Relaxed structures: AuSb2S2

Sheets with different numbers of (001) layers were taken from layered AuSb2S2, stacked as in the bulk. Indices refer to the conventional cell of the ordered crystal (P-1). Each sheet stands free in vacuum, and its atoms and in-plane lattice relaxed.

AuSb2S2 (P21/m), relaxed in rVV10:
{"group": "P2_1/m", "cell": {"a": 7.382, "b": 3.946, "c": 9.155, "beta": 112.11}, "sites": [["Au", "2e", 0.0635, 0.25, 0.9129], ["S", "2e", 0.2174, 0.25, 0.4812], ["S", "2e", 0.4148, 0.25, 0.1239], ["Sb", "2e", 0.1313, 0.75, 0.7182], ["Sb", "2e", 0.3214, 0.75, 0.2822]]}

A sheet of AuSb2S2 (P21/m), 1 layer, relaxed in r2SCAN+rVV10:
10
Lattice="3.8303 0.003 0 0.0011 6.9052 0 0 0 21.1803" pbc="T T F"
S 2.875 0.084 6.471
Sb 0.946 1.413 8.108
Sb 2.874 5.231 8.066
S 2.869 2.376 9.664
Au 0.957 6.229 9.775
Au 2.874 0.679 11.405
S 0.963 4.533 11.517
Sb 0.957 1.677 13.114
Sb 2.885 5.496 13.072
S 0.956 6.824 14.709

A sheet of AuSb2S2 (P21/m), 1 layer, relaxed in rVV10:
10
Lattice="3.9268 0.0075 0 0.0092 6.9747 0 0 0 21.1803" pbc="T T F"
S 2.95 0.059 6.398
Sb 2.957 5.24 8.014
Sb 0.966 1.404 8.064
S 2.94 2.435 9.609
Au 0.99 6.252 9.77
Au 2.946 0.73 11.41
S 0.996 4.547 11.571
Sb 2.97 5.578 13.116
Sb 0.979 1.742 13.166
S 0.986 6.923 14.783

A sheet of AuSb2S2 (P21/m), 2 layers, relaxed in r2SCAN+rVV10:
20
Lattice="3.8604 0.003 0 0.0001 7.3345 0 0 0 29.6778" pbc="T T F"
S 2.905 0.058 6.686
Sb 0.96 1.408 8.292
Sb 2.902 5.628 8.277
S 2.9 2.548 9.734
Au 0.97 6.642 9.937
Au 2.901 0.761 11.428
S 0.974 4.84 11.696
Sb 0.97 1.943 13.042
Sb 2.903 6.001 13.049
S 0.972 0.154 14.72
S 2.899 3.298 14.957
Sb 2.901 1.509 16.636
Sb 0.969 4.786 16.629
S 2.897 5.947 17.982
Au 0.97 2.691 18.25
Au 2.901 4.145 19.741
S 0.971 0.904 19.944
Sb 2.911 2.045 21.386
Sb 0.969 5.159 21.401
S 0.966 3.394 22.992

A sheet of AuSb2S2 (P21/m), 2 layers, relaxed in rVV10:
20
Lattice="3.9553 0.0024 0 -0.0012 7.2961 0 0 0 29.6778" pbc="T T F"
S 2.974 0.063 6.508
Sb 0.983 1.41 8.13
Sb 2.971 5.54 8.117
S 2.97 2.6 9.571
Au 0.992 6.569 9.82
Au 2.971 0.802 11.334
S 0.995 4.746 11.631
Sb 0.993 1.972 13.002
Sb 2.971 5.944 12.995
S 0.995 0.089 14.701
S 2.971 3.344 14.976
Sb 2.973 1.462 16.676
Sb 0.993 4.786 16.683
S 2.969 5.984 18.047
Au 0.995 2.632 18.343
Au 2.973 4.161 19.857
S 0.996 0.834 20.107
Sb 2.982 2.024 21.548
Sb 0.994 5.19 21.561
S 0.991 3.37 23.17
